Relaxed structures: LiGaS2

Films of LiGaS2 with (100) faces were cut to different thicknesses. Each has the bulk's composition, and bare surfaces. The in-plane lattice was held at the bulk's, and all atoms relaxed.

The (100) surface of LiGaS2 (Pna21), 6.5 Å film, relaxed in PBEsol (GPAW):
16
Lattice="7.8938 0 0 0 6.2448 0 0 0 17.4895" pbc="T T F"
S 1.019 2.929 6.476
S 4.898 3.281 6.565
Li 0.985 5.248 6.649
Ga 4.93 5.359 7.346
S 2.976 0.153 7.457
Ga 2.929 2.512 7.481
S 6.925 0.04 7.734
Li 6.912 2.507 7.661
S 2.978 3.163 9.756
Li 2.965 5.629 9.828
S 6.923 3.276 10.033
Ga 6.876 5.634 10.008
Ga 0.983 2.236 10.143
Li 4.931 2.126 10.84
S 0.951 0.158 10.925
S 4.966 6.051 11.013

The (100) surface of LiGaS2 (Pna21), 13.1 Å film, relaxed in PBEsol (GPAW):
32
Lattice="7.8938 0 0 0 6.2448 0 0 0 24.035" pbc="T T F"
S 1.036 2.906 6.284
S 4.861 3.171 6.626
Li 0.951 5.208 6.628
Ga 4.862 5.279 7.26
S 2.932 0.092 7.511
Ga 2.813 2.472 7.498
Li 7.021 2.479 7.601
S 6.837 0 7.731
S 2.924 3.121 9.746
Li 2.953 5.552 9.839
S 7.004 3.236 9.936
Ga 6.965 5.533 9.947
S 0.968 0.129 10.876
Ga 1.047 2.441 10.862
Li 4.942 2.432 10.891
S 5.036 0.008 10.967
S 1.089 3.13 13.068
Li 0.995 5.554 13.144
S 4.915 3.251 13.159
Ga 4.993 5.564 13.173
S 3.058 0.114 14.099
Ga 3.018 2.411 14.088
Li 6.9 2.429 14.196
S 6.871 6.244 14.289
S 2.89 3.123 16.304
Li 3.074 5.601 16.434
S 6.879 3.215 16.524
Ga 6.76 5.594 16.537
Ga 0.916 2.156 16.775
S 0.914 0.048 17.409
Li 4.898 2.085 17.407
S 4.983 6.028 17.751

The (100) surface of LiGaS2 (Pna21), 16.4 Å film, relaxed in PBEsol (GPAW):
40
Lattice="7.8938 0 0 0 6.2448 0 0 0 27.3078" pbc="T T F"
S 1.01 2.894 6.288
S 4.841 3.158 6.614
Li 0.924 5.196 6.628
Ga 4.839 5.264 7.254
S 2.909 0.08 7.501
Ga 2.795 2.459 7.491
Li 6.995 2.468 7.607
S 6.81 6.233 7.734
S 2.913 3.108 9.737
Li 2.923 5.539 9.828
S 6.978 3.224 9.946
Ga 6.936 5.521 9.949
S 0.941 0.123 10.87
Ga 1.034 2.437 10.854
Li 4.915 2.422 10.922
S 5.002 6.236 10.968
S 1.081 3.14 13.05
Li 0.958 5.555 13.135
S 4.879 3.223 13.202
Ga 4.932 5.526 13.163
S 3.015 0.101 14.106
Ga 2.962 2.404 14.145
Li 6.936 2.433 14.173
S 6.813 0.017 14.258
S 2.892 3.114 16.34
S 6.952 3.246 16.438
Li 2.979 5.545 16.385
Ga 6.86 5.559 16.454
S 0.916 0.102 17.362
Ga 0.958 2.398 17.359
Li 4.971 2.417 17.48
S 4.981 6.231 17.571
S 1.084 3.11 19.574
Li 0.899 5.591 19.7
S 4.984 3.202 19.807
Ga 5.099 5.581 19.817
Ga 3.055 2.142 20.054
S 3.053 0.036 20.694
Li 6.97 2.074 20.68
S 6.884 6.016 21.02
